Cubic Sr4Zr3PbO12 from first principles

This crystal was derived from Ba4Zr3PbO12 (Im-3m) by replacing Ba by Sr.

Method
Structure relaxed by r2SCAN in our DFT code. Also run on that structure: G0W0@HSE06 (VASP). Relaxed separately: PBEsol (our DFT code).

Computing times, on virtual CPUs of a shared AMD EPYC server
Method | k-points | One run
r2SCAN (our DFT code) | 3×3×3 | 41 s on 1 CPU
PBEsol (our DFT code) | 3×3×3 | 31 s on 1 CPU
r2SCAN+rVV10 (our DFT code) | 3×3×3 | 19 s on 1 CPU
r2SCANh (our DFT code) | 2×2×2 | 76 s on 1 CPU
HSE06 (VASP) | 2×2×2 | not given
G0W0@HSE06 (VASP) | 2×2×2 | not given
evGW0@PBEsol (VASP) | 2×2×2 | not given
One run is the wall time to compute the 20-atom cell from scratch, at fixed geometry with those k-points, plus any analysis of its bands, orbitals and charges, which differs between methods. Semilocal runs correct the energies, forces and stresses of r2SCANh (our DFT code) and HSE06 (VASP) for a coarse k-mesh, and a single run's time leaves them out.

A machine-learned potential finds that this structure, once disturbed, distorts and gains at least 42 meV per atom. The G0W0@HSE06 gap is rough, as its basis and k-mesh aren't fully converged. Spin-orbit coupling is left out of the properties listed below, though the crystal holds Pb.

Structure
The crystal is cubic (Im-3m). Its primitive cell in POSCAR format:
Sr4Zr3PbO12
1.0
2.4044 -6.8006 0
2.4044 3.4003 -5.8895
2.4044 3.4003 5.8895
O Zr Sr Pb
12 3 4 1
Direct
0.5 0.75 0.25
0.5 0.25 0.75
0.75 0.5 0.25
0.25 0.5 0.75
0.25 0.75 0.5
0.75 0.25 0.5
0 0.2539 0.2539
0 0.7461 0.7461
0.2539 0 0.2539
0.7461 0 0.7461
0.2539 0.2539 0
0.7461 0.7461 0
0 0.5 0.5
0.5 0 0.5
0.5 0.5 0
0.5 0.5 0.5
0.5 0 0
0 0 0.5
0 0.5 0
0 0 0

Stability
At 0 K, r2SCAN finds it unstable, with imaginary vibration at the zone centre (down to 173i cm⁻¹).

Properties
Property | Method and value
Band gap (eV) | r2SCAN gives 3.24, G0W0@HSE06 gives 4.72, PBEsol gives 2.70
Formation energy (eV/atom) | r2SCAN gives −3.121, PBEsol gives −2.916
Volume per atom (Å³) | r2SCAN gives 14.44, PBEsol gives 14.30
Bulk modulus (GPa) | PBEsol gives 155

In r2SCAN the gap is indirect; the valence edge is mainly O p. The self-consistent evGW0@PBEsol in the program VASP gives a band gap of 4.14 eV.